Relaxed structures: Y3BiTe2

Films of Y3BiTe2 were cut with (010) or (100) faces. Each has the bulk's composition, and bare surfaces. Indices refer to the conventional cell of the ordered crystal (C2/m). The in-plane lattice was held at the bulk's, and all atoms relaxed.

The (010) surface of Y3BiTe2 (C2/m), 13.0 Å film, relaxed in r2SCAN:
12
Lattice="6.2155 0.0129 0 -0.0108 4.4067 0 0 0 23.8384" pbc="T T F"
Te 3.108 0.006 6.273
Y 0 0 6.706
Y 3.102 2.21 8.495
Bi -0.005 2.203 8.721
Te 3.108 0.006 10.75
Y 0 0 10.897
Y 3.102 2.21 12.942
Te -0.005 2.203 13.089
Bi 3.108 0.006 15.117
Y 0 0 15.343
Y 3.102 2.21 17.133
Te -0.005 2.203 17.565

The (010) surface of Y3BiTe2 (C2/m), 13.0 Å film, relaxed in PBEsol:
12
Lattice="6.1303 0.0112 0 -0.0117 4.348 0 0 0 23.8384" pbc="T T F"
Te 3.065 0.006 6.337
Y 0 0 6.776
Y 3.059 2.18 8.547
Bi -0.006 2.174 8.786
Te 3.065 0.006 10.744
Y 0 0 10.956
Y 3.059 2.18 12.882
Te -0.006 2.174 13.095
Bi 3.065 0.006 15.053
Y 0 0 15.291
Y 3.059 2.18 17.063
Te -0.006 2.174 17.502

The (100) surface of Y3BiTe2 (C2/m), 12.3 Å film, relaxed in r2SCAN:
24
Lattice="4.4067 0 0 0 13.1734 0 0 0 22.1925" pbc="T T F"
Bi 0.035 0 6.062
Te 0.035 4.401 6.183
Te 0.035 8.772 6.183
Y 2.238 2.128 6.697
Y 2.238 6.587 6.729
Y 2.238 11.045 6.697
Y 0.035 0 9.283
Y 0.035 4.4 9.326
Y 0.035 8.773 9.326
Te 2.238 2.201 9.7
Bi 2.238 6.587 9.741
Te 2.238 10.972 9.7
Bi 0.035 0 12.451
Te 0.035 4.386 12.493
Te 0.035 8.788 12.493
Y 2.238 2.187 12.867
Y 2.238 6.587 12.91
Y 2.238 10.987 12.867
Y 0.035 0 15.464
Y 0.035 4.458 15.496
Y 0.035 8.715 15.496
Te 2.238 2.186 16.009
Te 2.238 10.988 16.009
Bi 2.238 6.587 16.13

The (100) surface of Y3BiTe2 (C2/m), 12.3 Å film, relaxed in PBEsol:
24
Lattice="4.3481 0 0 0 12.9871 0 0 0 22.1925" pbc="T T F"
Bi 0.035 0 6.114
Te 0.035 4.341 6.226
Te 0.035 8.646 6.226
Y 2.209 2.125 6.766
Y 2.209 6.494 6.79
Y 2.209 10.863 6.766
Y 0.035 0 9.29
Y 0.035 4.32 9.33
Y 0.035 8.667 9.33
Te 2.209 2.16 9.744
Te 2.209 10.827 9.744
Bi 2.209 6.494 9.781
Bi 0.035 0 12.411
Te 0.035 4.334 12.449
Te 0.035 8.654 12.449
Y 2.209 2.174 12.862
Y 2.209 6.494 12.903
Y 2.209 10.813 12.862
Y 0.035 0 15.402
Y 0.035 4.369 15.427
Y 0.035 8.618 15.427
Te 2.209 2.152 15.967
Te 2.209 10.835 15.967
Bi 2.209 6.494 16.079
